InSbS4 (Cmmm)

This crystal was built from BiTaSe4 (Cmmm; itself made from NbO2 by substitution) by replacing Bi by In, then replacing Ta by Sb, then replacing Se by S.

Method
PBEsol: plane-wave DFT, gave the structure
MACE-MPA-0: machine-learned potential, relaxed for itself
r2SCAN: meta-GGA DFT, relaxed for itself

Computing times, on virtual CPUs of a shared Intel Xeon (Granite Rapids) server
Method | k-points | One run
PBEsol | 6×6×9 | 50 s on 1 CPU
r2SCAN | 6×6×9 | 2.3 min on 1 CPU
MACE-MPA-0 | n/a | under 1 s on 1 CPU
One run is the wall time to compute the 6-atom cell from scratch, at fixed geometry with those k-points, plus any analysis of its bands, orbitals and charges, which differs between methods.

A machine-learned potential finds that this structure, once disturbed, distorts and gains at least 33 meV per atom. The density of states is a broadened average over interpolated bands, and can be 20% or more from the value at the Fermi level itself. The orbitals' densities at the program's own Fermi level add up to more than the PBEsol density of states. Two such values in three are over 10% too low, and some by half. The formation energy's elemental references include the S8 molecule.

Structure
The crystal is orthorhombic (Cmmm). Its primitive cell in extended XYZ format, in Å:
6
Lattice="4.1718 -4.3821 0 4.1718 4.3821 0 0 0 3.8397" pbc="T T T"
S 4.172 1.668 0
S 6.706 0 1.92
S 4.172 -1.668 0
S 1.637 0 1.92
Sb 4.172 0 1.92
In 0 0 0

Properties
Property | PBEsol | MACE-MPA-0 | r2SCAN
Formation energy (eV/atom) | −0.136 | −0.081 | −0.242
Volume per atom (Å³) | 23.40 | 24.17 | 23.75
Density of states at E_F (states/eV per atom) | 0.22 | n/a | 0.15
Highest phonon at Γ (cm⁻¹) | 346 | 311 | n/a

It has no band gap in PBEsol, and the states at the Fermi level are mainly S p.

Stability
At 0 K, PBEsol finds it unstable, with imaginary vibration at the zone centre (down to 90i cm⁻¹).